CdMnV2O6 (Pc)

The starting structure is that of CdTiO3 (Pmc21), with the Cd on one of its sites replaced by Mn, and Ti replaced by V.

VASP relaxed the atoms and the lattice in PBE+U, with PBE PAW potentials (O, V_pv, Mn_pv, Cd), a 520 eV cutoff, Gaussian smearing of 0.05 eV, U = 3.25 eV on V d, U = 3.9 eV on Mn d and 3×4×4 k-points along the computed cell's own vectors. r2SCAN was run once at that geometry, with no U, from the same starting spins. The spins are collinear and spin–orbit coupling is left out, so no moment has an orbital part. An atom's moment is the part within a sphere round it, so the atoms' moments needn't add up to the cell's. In a test, such moments on V to Ni lay typically 0.2 to 0.4 μB from measured ordered moments. In a test, a search of spin orders like the one below ended with antiparallel spins for three in four known antiferromagnets, and with parallel ones for seven in eight ferromagnets.

Computing times, on virtual CPUs of a shared Intel Xeon server
Method | k-points | Work | Runs | Total CPU time
PBE+U (VASP) | 3×4×4 | 1 cell of 20 atoms, relaxed | 7 | 2.7 h
r2SCAN (VASP) | 3×4×4 | 1 cell of 20 atoms, fixed geometry | 1 | 56 min
A total includes any relaxation, mostly from another method's geometry, and further runs for band edges, spin states, other properties or references, whose cells and meshes can differ.

The relaxed crystal lies within 0.1 Å of the higher symmetry Pmc21. In a test of crystals so near a higher symmetry, about one in twenty had stopped over 1 meV per atom short of its minimum. The PBE+U formation energy is against the pure elements, each relaxed by the same method but with no U on V or Mn. It includes the fitted corrections of Wang et al. (2021) that the Materials Project uses: −0.687 eV for each O, −1.700 eV for each V and −1.668 eV for each Mn. In a test on known compounds, such values lay typically 0.05 eV per atom from measured enthalpies, and over 0.18 in one case of ten. It doesn't show whether the crystal is stable against other compounds.

The crystal is monoclinic (Pc). Its 20-atom cell in POSCAR format:
CdMnV2O6
1.0
7.7045 0 -0.0082
0 5.2811 0
-0.0057 0 5.3397
O V Mn Cd
12 4 2 2
Direct
0.8115 0.0611 0.8625
0.1886 0.9369 0.3592
0.8115 0.9389 0.3625
0.1886 0.0631 0.8592
0.709 0.4331 0.4475
0.2913 0.5676 0.9461
0.709 0.5669 0.9475
0.2913 0.4324 0.4461
0.5002 0.165 0.1105
0.5002 0.835 0.6105
0 0.3615 0.193
0 0.6385 0.693
0.2439 0.7463 0.6432
0.7557 0.2536 0.145
0.2439 0.2537 0.1432
0.7557 0.7464 0.645
0.9999 0.7576 0.0988
0.9999 0.2424 0.5988
0.4999 0.2524 0.6843
0.4999 0.7476 0.1843

Spin moments in μB, in the same order of atoms:
PBE+U: −0.02 −0.04 0.02 0.04 −0.03 −0.01 0.03 0.01 0.00 0.00 0.00 0.00 1.02 0.98 −1.02 −0.98 4.61 −4.61 0.00 0.00
r2SCAN: −0.03 −0.06 0.03 0.06 −0.05 −0.01 0.05 0.01 0.00 0.00 0.00 0.00 0.98 0.91 −0.98 −0.91 4.50 −4.50 0.00 0.00

Property | Method and value
Net spin moment of the 20-atom cell | PBE+U gives 0.00 μB, r2SCAN gives 0.00 μB
Formation energy | PBE+U gives −2.150 eV/atom
Volume | PBE+U gives 10.86 Å³ per atom

In PBE+U the state given has antiparallel spins that cancel, and a gap at the computed k-points. Its spins started with sizes of 3 μB on V and 5 μB on Mn. The crystal was first relaxed from a start with parallel spins, and two other patterns of signs were then tried at that geometry. The lower lay 1 meV per atom of Mn or V below the first state, so it was relaxed in its turn and is the one given. The first had parallel spins, with a net moment of 14.00 μB for this cell. So small a difference leaves the true order open. The relaxation kept the symmetry of the atoms and their starting spins. Any distortions of under 0.02 Å were then averaged out. The crystal started in the space group Pmc21 and ended in Pc. That change may belong to this one state at 0 K, and need not be seen in a sample.